Relaxed structures: CrTe

In CrTe, every Te atom was replaced by S or Se. Each began in the structure of CrTe, and the atoms and the lattice relaxed within its symmetry.

CrSe (P63/mmc), spin-polarized, not the ground state, relaxed in PBEsol (VASP):
{"group": "P6_3/mmc", "cell": {"a": 3.675, "c": 5.778}, "sites": [["Cr", "2a", 0, 0, 0], ["Se", "2d", "1/3", "2/3", 0.75]]}
